Relaxed structures: VAl5

In VAl5, every V atom was replaced by Cr or Nb. Each began in the structure of VAl5, and the atoms and the lattice relaxed within its symmetry.

NbAl5 (R-3c), held on the lattice of VAl5, relaxed in PBE (VASP):
{"group": "R-3c", "cell": {"a": 4.947, "c": 26.11}, "sites": [["Al", "12c", 0, 0, 0.1696], ["Al", "18e", 0, 0.3406, 0.25], ["Nb", "6b", 0, 0, 0]]}
